Rh2InGe3 (Fmm2)

This crystal was modelled from Rh2CdPb3 (Fmm2; itself made from RhPb2 by substitution) by replacing Pb by Ge, then replacing Cd by In.

How was it computed?
PBE: plane-wave DFT (GPAW), gave the structure
PET-MAD-S 1.6: machine-learned potential, relaxed for itself
AM05: plane-wave DFT (VASP), relaxed for itself

Computing times, on virtual CPUs of a shared server
Method | k-points | One run
PBE (GPAW) | 8×8×8 | 4.2 min on 2 CPUs
AM05 (VASP) | 8×8×8 | not given
LAK (VASP) | 8×8×8 | not given
PET-MAD-S 1.6 | n/a | under 1 s on 1 CPU
One run is the wall time to compute the 6-atom cell from scratch, at fixed geometry with those k-points, plus any analysis of its bands, orbitals and charges, which differs between methods.

The density of states is a broadened average over interpolated bands, and can be 20% or more from the value at the Fermi level itself.

Where are the atoms?
data_Rh2InGe3
_symmetry_space_group_name_H-M 'Fmm2'
_symmetry_Int_Tables_number 42
_cell_length_a 5.552
_cell_length_b 8.81
_cell_length_c 8.418
_cell_angle_alpha 90
_cell_angle_beta 90
_cell_angle_gamma 90
loop_
_atom_site_label
_atom_site_fract_x
_atom_site_fract_y
_atom_site_fract_z
Rh1 0.25 0.25 0.2442
In1 0 0 0.8489
Ge1 0 0 0.1696
Ge2 0 0.1543 0.4966

What does the calculation predict?
Method | Formation energy (eV/atom) | Volume per atom (Å³) | Bulk modulus (GPa) | Density of states at E_F (states/eV per atom)
PBE | −0.283 | 17.16 | n/a | 0.46
PET-MAD-S 1.6 | −0.263 | 16.66 | 127 | n/a
AM05 | n/a | 16.30 | n/a | 0.43

It has no band gap in PBE.

What is known of its stability?
At 0 K, PET-MAD-S 1.6 finds a vibration that is very soft or unstable.